Relaxed structures: VSiO3

Films of VSiO3 with (001) faces were cut to different thicknesses. Each has the bulk's composition, and bare surfaces. Indices refer to the conventional cell of the ordered crystal (C2/c). The in-plane lattice was held at the bulk's, and all atoms relaxed.

VSiO3 (C2/c), spin-polarized, not the ground state, relaxed in r2SCAN:
{"group": "C2/c", "cell": {"a": 9.498, "b": 8.985, "c": 5.047, "beta": 100.91}, "sites": [["O", "8f", 0.1228, 0.268, 0.6432], ["O", "8f", 0.1243, 0.0962, 0.1477], ["O", "8f", 0.1497, 0.4452, 0.0827], ["Si", "8f", 0.2018, 0.4098, 0.7887], ["V", "4e", 0, 0.0933, 0.75], ["V", "4e", 0, 0.2807, 0.25]]}

VSiO3 (C2/c), spin-polarized, not the ground state, relaxed in PBEsol:
{"group": "C2/c", "cell": {"a": 9.432, "b": 8.914, "c": 5.045, "beta": 100.83}, "sites": [["O", "8f", 0.1208, 0.2659, 0.6403], ["O", "8f", 0.1227, 0.0971, 0.1457], ["O", "8f", 0.1488, 0.4426, 0.0864], ["Si", "8f", 0.2008, 0.4091, 0.7896], ["V", "4e", 0, 0.0923, 0.75], ["V", "4e", 0, 0.2809, 0.25]]}

The (001) surface of VSiO3 (C2/c), 5.0 Å film, spin-polarized, not the ground state, relaxed in r2SCAN:
20
Lattice="6.5382 0.0026 0 -0.365 6.528 0 0 0 17.1024" pbc="T T F"
O 2.123 1.302 6.85
O 3.96 3.371 6.86
O 6.029 5.589 6.95
Si 0.732 4.506 7.024
V 0.249 1.059 7.394
Si 3.361 2.031 7.528
V 4.06 5.196 7.494
O 0.28 3.084 7.749
O 4.576 0.849 7.784
O 1.885 5.251 8.017
O 2.897 2.594 9.086
O 0.571 0.468 9.318
O 4.503 4.761 9.353
V 0.723 2.649 9.609
Si 1.422 5.814 9.575
V 4.899 0.258 9.708
Si 4.05 3.339 10.078
O 5.292 2.258 10.152
O 0.822 4.474 10.242
O 3.025 0.016 10.252

The (001) surface of VSiO3 (C2/c), 5.0 Å film, spin-polarized, not the ground state, relaxed in PBEsol:
20
Lattice="6.4888 -0.0007 0 -0.3655 6.4785 0 0 0 17.1024" pbc="T T F"
Si 0.768 4.433 6.791
O 2.058 1.293 6.896
O 3.937 3.368 6.904
O 5.958 5.594 7.029
V 0.276 1.054 7.457
V 4.07 5.132 7.517
Si 3.298 2.05 7.612
O 4.52 0.83 7.785
O 0.256 3.017 7.791
O 1.919 5.201 7.957
O 2.823 2.582 9.146
O 0.588 0.474 9.317
O 4.486 4.766 9.311
Si 1.444 5.733 9.491
V 4.832 0.251 9.646
V 0.673 2.652 9.585
O 5.274 2.189 10.074
O 3.05 0.011 10.207
O 0.806 4.415 10.198
Si 3.974 3.35 10.311

The (001) surface of VSiO3 (C2/c), 7.4 Å film, spin-polarized, not the ground state, relaxed in r2SCAN:
30
Lattice="6.5382 0.0026 0 -0.365 6.528 0 0 0 19.5801" pbc="T T F"
O 3.93 3.27 6.809
O 2.121 1.2 6.904
O 6.036 5.498 6.929
Si 0.703 4.389 7.08
V 0.21 1.026 7.291
V 4.066 5.12 7.397
Si 3.382 1.947 7.533
O 4.592 0.803 7.813
O 0.262 3.005 7.837
O 1.829 5.129 8.152
O 2.974 2.536 9.115
O 0.625 0.544 9.256
O 4.545 4.718 9.299
Si 1.391 5.904 9.547
V 5.087 0.208 9.79
V 0.85 2.64 9.79
Si 4.078 3.364 10.033
O 5.308 2.301 10.324
O 2.716 6.446 10.281
O 0.626 4.755 10.466
O 3.28 3.758 11.428
O 1.247 2.074 11.743
O 5.344 6.275 11.767
Si 0.015 5.13 12.047
V 3.145 5.991 12.183
V 5.813 1.913 12.29
Si 2.604 2.592 12.5
O 3.776 1.451 12.651
O 5.878 3.831 12.676
O 1.305 5.751 12.771

The (001) surface of VSiO3 (C2/c), 7.4 Å film, spin-polarized, not the ground state, relaxed in PBEsol:
30
Lattice="6.4888 -0.0007 0 -0.3655 6.4785 0 0 0 19.5801" pbc="T T F"
O 3.936 3.298 6.903
Si 0.688 4.296 6.873
O 2.064 1.228 6.955
O 5.94 5.519 7.048
V 0.204 1.058 7.379
V 4.048 5.103 7.477
Si 3.327 1.974 7.599
O 4.538 0.81 7.869
O 0.224 2.983 7.954
O 1.878 5.092 8.069
O 2.879 2.529 9.185
O 0.6 0.526 9.283
O 4.503 4.689 9.337
Si 1.4 5.805 9.46
V 5.03 0.185 9.79
V 0.804 2.58 9.79
Si 3.991 3.355 10.12
O 2.702 6.391 10.243
O 5.255 2.26 10.297
O 0.637 4.648 10.395
O 3.252 3.793 11.511
O 1.24 2.023 11.627
O 5.316 6.208 11.712
Si 0.057 5.065 11.981
V 3.141 5.961 12.103
V 5.808 1.894 12.201
O 3.815 1.394 12.532
O 5.873 3.761 12.626
Si 2.524 2.56 12.707
O 1.346 5.747 12.677

The (001) surface of VSiO3 (C2/c), 9.9 Å film, spin-polarized, not the ground state, relaxed in r2SCAN:
40
Lattice="6.5382 0.0026 0 -0.365 6.528 0 0 0 22.0578" pbc="T T F"
O 3.953 3.291 6.807
O 2.172 1.19 6.904
O 6.076 5.511 6.934
Si 0.743 4.408 7.094
V 0.25 1.037 7.263
V 4.099 5.147 7.414
Si 3.423 1.961 7.516
O 4.645 0.83 7.793
O 0.295 3.013 7.824
O 1.852 5.121 8.206
O 3.012 2.534 9.114
O 0.65 0.544 9.255
O 4.579 4.715 9.331
Si 1.446 5.951 9.572
V 5.095 0.224 9.754
V 0.89 2.629 9.777
Si 4.119 3.345 10.029
O 5.349 2.301 10.337
O 2.75 6.484 10.324
O 0.724 4.812 10.58
O 3.362 3.691 11.478
O 1.337 2.019 11.734
O 5.276 6.204 11.721
Si -0.032 5.158 12.029
V 5.895 1.753 12.303
V 3.197 5.873 12.281
Si 2.641 2.551 12.486
O 6.046 3.79 12.726
O 3.802 1.43 12.802
O 1.075 5.968 12.944
O 2.235 3.381 13.851
O 3.792 5.489 14.233
O 6.346 1.148 14.265
Si 1.029 0.014 14.542
V -0.012 3.356 14.644
V 4.202 0.938 14.795
Si 3.344 4.095 14.964
O 4.549 2.994 15.124
O 2.28 0.784 15.153
O 0.134 5.211 15.25

The (001) surface of VSiO3 (C2/c), 9.9 Å film, spin-polarized, not the ground state, relaxed in PBEsol:
40
Lattice="6.4888 -0.0007 0 -0.3655 6.4785 0 0 0 22.0578" pbc="T T F"
O 2.109 1.228 6.94
O 3.963 3.314 6.895
Si 0.748 4.337 6.901
O 5.978 5.537 7.063
V 0.248 1.065 7.358
V 4.075 5.129 7.467
Si 3.371 1.983 7.572
O 4.582 0.836 7.859
O 0.257 2.998 7.93
O 1.909 5.108 8.16
O 2.924 2.532 9.178
O 0.638 0.557 9.299
O 4.529 4.715 9.363
Si 1.462 5.879 9.527
V 5.04 0.226 9.782
V 0.841 2.606 9.762
Si 4.057 3.347 10.07
O 5.3 2.287 10.343
O 2.731 6.427 10.37
O 0.714 4.719 10.52
O 3.338 3.717 11.537
O 1.321 2.009 11.688
O 5.241 6.149 11.715
Si -0.005 5.088 11.988
V 5.866 1.73 12.275
V 3.211 5.83 12.295
Si 2.59 2.557 12.531
O 6.012 3.72 12.695
O 3.779 1.4 12.759
O 1.127 5.904 12.88
O 2.143 3.328 13.898
O 3.795 5.438 14.128
O 6.324 1.12 14.198
Si 0.681 6.453 14.486
V -0.023 3.307 14.591
V 4.169 0.892 14.7
O 4.562 2.898 14.995
O 2.309 0.729 15.118
Si 3.304 4.099 15.157
O 0.089 5.122 15.163
